Relaxed structures: Fe3Rh4Cu

In Fe3Rh4Cu, one Cu atom in 4 was replaced by Mn, Ni or Cd. All runs used one cell of 32 atoms, in which the atoms and the lattice relaxed.

Fe3Rh4Cu (P4/mmm), spin-polarized, relaxed in PBEsol:
{"group": "P4/mmm", "cell": {"a": 4.182, "c": 5.896}, "sites": [["Cu", "1d", 0.5, 0.5, 0.5], ["Fe", "1a", 0, 0, 0], ["Fe", "1b", 0, 0, 0.5], ["Fe", "1c", 0.5, 0.5, 0], ["Rh", "4i", 0, 0.5, 0.2472]]}

Fe3Rh4Cu (P4/mmm), spin-polarized, relaxed in r2SCAN:
{"group": "P4/mmm", "cell": {"a": 4.213, "c": 5.957}, "sites": [["Cu", "1d", 0.5, 0.5, 0.5], ["Fe", "1a", 0, 0, 0], ["Fe", "1b", 0, 0, 0.5], ["Fe", "1c", 0.5, 0.5, 0], ["Rh", "4i", 0, 0.5, 0.2468]]}

Mn substituting for Cu in Fe3Rh4Cu (P4/mmm), 1 in 4, spin-polarized, relaxed in PBEsol:
{"group": "I4/mmm", "cell": {"a": 8.384, "c": 11.802}, "sites": [["Cu", "2a", 0, 0, 0], ["Cu", "4c", 0, 0.5, 0], ["Fe", "4d", 0, 0.5, 0.25], ["Fe", "4e", 0, 0, 0.2463], ["Fe", "8f", 0.25, 0.25, 0.25], ["Fe", "8h", 0.2473, 0.2473, 0], ["Mn", "2b", 0, 0, 0.5], ["Rh", "16n", 0, 0.2479, 0.3744], ["Rh", "16n", 0, 0.2516, 0.1268]]}

Mn substituting for Cu in Fe3Rh4Cu (P4/mmm), 1 in 4, spin-polarized, relaxed in r2SCAN:
{"group": "I4/mmm", "cell": {"a": 8.448, "c": 11.935}, "sites": [["Cu", "2a", 0, 0, 0], ["Cu", "4c", 0, 0.5, 0], ["Fe", "4d", 0, 0.5, 0.25], ["Fe", "4e", 0, 0, 0.2474], ["Fe", "8f", 0.25, 0.25, 0.25], ["Fe", "8h", 0.2476, 0.2476, 0], ["Mn", "2b", 0, 0, 0.5], ["Rh", "16n", 0, 0.2498, 0.3734], ["Rh", "16n", 0, 0.2509, 0.1271]]}

Ni substituting for Cu in Fe3Rh4Cu (P4/mmm), 1 in 4, spin-polarized, relaxed in PBEsol:
{"group": "I4/mmm", "cell": {"a": 8.361, "c": 11.766}, "sites": [["Cu", "2a", 0, 0, 0], ["Cu", "4c", 0, 0.5, 0], ["Fe", "4d", 0, 0.5, 0.25], ["Fe", "4e", 0, 0, 0.2509], ["Fe", "8f", 0.25, 0.25, 0.25], ["Fe", "8h", 0.2497, 0.2497, 0.5], ["Ni", "2b", 0, 0, 0.5], ["Rh", "16n", 0, 0.2496, 0.3742], ["Rh", "16n", 0, 0.2502, 0.1265]]}

Ni substituting for Cu in Fe3Rh4Cu (P4/mmm), 1 in 4, spin-polarized, relaxed in r2SCAN:
{"group": "I4/mmm", "cell": {"a": 8.431, "c": 11.909}, "sites": [["Cu", "2a", 0, 0, 0], ["Cu", "4c", 0, 0.5, 0], ["Fe", "4d", 0, 0.5, 0.25], ["Fe", "4e", 0, 0, 0.2474], ["Fe", "8f", 0.25, 0.25, 0.25], ["Fe", "8h", 0.2481, 0.2481, 0], ["Ni", "2b", 0, 0, 0.5], ["Rh", "16n", 0, 0.2466, 0.3743], ["Rh", "16n", 0, 0.2515, 0.1271]]}

Cd substituting for Cu in Fe3Rh4Cu (P4/mmm), 1 in 4, spin-polarized, relaxed in PBEsol:
{"group": "I4/mmm", "cell": {"a": 8.399, "c": 11.917}, "sites": [["Cd", "2a", 0, 0, 0], ["Cu", "2b", 0, 0, 0.5], ["Cu", "4c", 0, 0.5, 0], ["Fe", "4d", 0, 0.5, 0.25], ["Fe", "4e", 0, 0, 0.2524], ["Fe", "8f", 0.25, 0.25, 0.25], ["Fe", "8h", 0.2477, 0.2477, 0.5], ["Rh", "16n", 0, 0.2497, 0.3738], ["Rh", "16n", 0, 0.2558, 0.1298]]}

Cd substituting for Cu in Fe3Rh4Cu (P4/mmm), 1 in 4, spin-polarized, relaxed in r2SCAN:
{"group": "I4/mmm", "cell": {"a": 8.461, "c": 12.018}, "sites": [["Cd", "2a", 0, 0, 0], ["Cu", "2b", 0, 0, 0.5], ["Cu", "4c", 0, 0.5, 0], ["Fe", "4d", 0, 0.5, 0.25], ["Fe", "4e", 0, 0, 0.2526], ["Fe", "8f", 0.25, 0.25, 0.25], ["Fe", "8h", 0.2476, 0.2476, 0.5], ["Rh", "16n", 0, 0.2496, 0.3737], ["Rh", "16n", 0, 0.2557, 0.1298]]}
